Relaxed structures: Sr2HfRuO6

In Sr2HfRuO6, every Sr atom was replaced by Ca, Sn or Pb. Each began in the structure of Sr2HfRuO6, and the atoms and the lattice relaxed within its symmetry.

Sr2HfRuO6 (C2/m), spin-polarized, relaxed in PBE (VASP):
{"group": "C2/m", "cell": {"a": 9.866, "b": 5.698, "c": 5.736, "beta": 125.4}, "sites": [["Hf", "2b", 0, 0.5, 0], ["O", "4i", 0.2458, 0, 0.8], ["O", "8j", 0.0285, 0.2463, 0.2826], ["Ru", "2c", 0, 0, 0.5], ["Sr", "4i", 0.249, 0.5, 0.7451]]}

Ca2HfRuO6 (C2/m), spin-polarized, unstable to distortion according to a learned potential, relaxed in PBE (VASP):
{"group": "C2/m", "cell": {"a": 9.598, "b": 5.629, "c": 5.606, "beta": 125.05}, "sites": [["Ca", "4i", 0.2483, 0.5, 0.7281], ["Hf", "2b", 0, 0.5, 0], ["O", "4i", 0.2445, 0, 0.8443], ["O", "8j", 0.055, 0.2472, 0.3091], ["Ru", "2c", 0, 0, 0.5]]}

Sn2HfRuO6 (C2/m), spin-polarized, unstable to distortion according to a learned potential, relaxed in PBE (VASP):
{"group": "C2/m", "cell": {"a": 9.758, "b": 5.688, "c": 5.831, "beta": 125.61}, "sites": [["Hf", "2b", 0, 0.5, 0], ["O", "4i", 0.2439, 0, 0.8061], ["O", "8j", 0.049, 0.2443, 0.301], ["Ru", "2c", 0, 0, 0.5], ["Sn", "4i", 0.2488, 0.5, 0.7112]]}

Pb2HfRuO6 (C2/m), spin-polarized, relaxed in PBE (VASP):
{"group": "C2/m", "cell": {"a": 9.91, "b": 5.733, "c": 5.766, "beta": 125.42}, "sites": [["Hf", "2b", 0, 0.5, 0], ["O", "4i", 0.245, 0, 0.7963], ["O", "8j", 0.0289, 0.2456, 0.2837], ["Pb", "4i", 0.2492, 0.5, 0.7411], ["Ru", "2c", 0, 0, 0.5]]}

Ca2HfRuO6 (C2/m), held on the lattice of Sr2HfRuO6, spin-polarized, relaxed in PBE (VASP):
{"group": "C2/m", "cell": {"a": 9.866, "b": 5.698, "c": 5.736, "beta": 125.4}, "sites": [["Ca", "4i", 0.2486, 0.5, 0.728], ["Hf", "2b", 0, 0.5, 0], ["O", "4i", 0.2454, 0, 0.8389], ["O", "8j", 0.0524, 0.2469, 0.3062], ["Ru", "2c", 0, 0, 0.5]]}
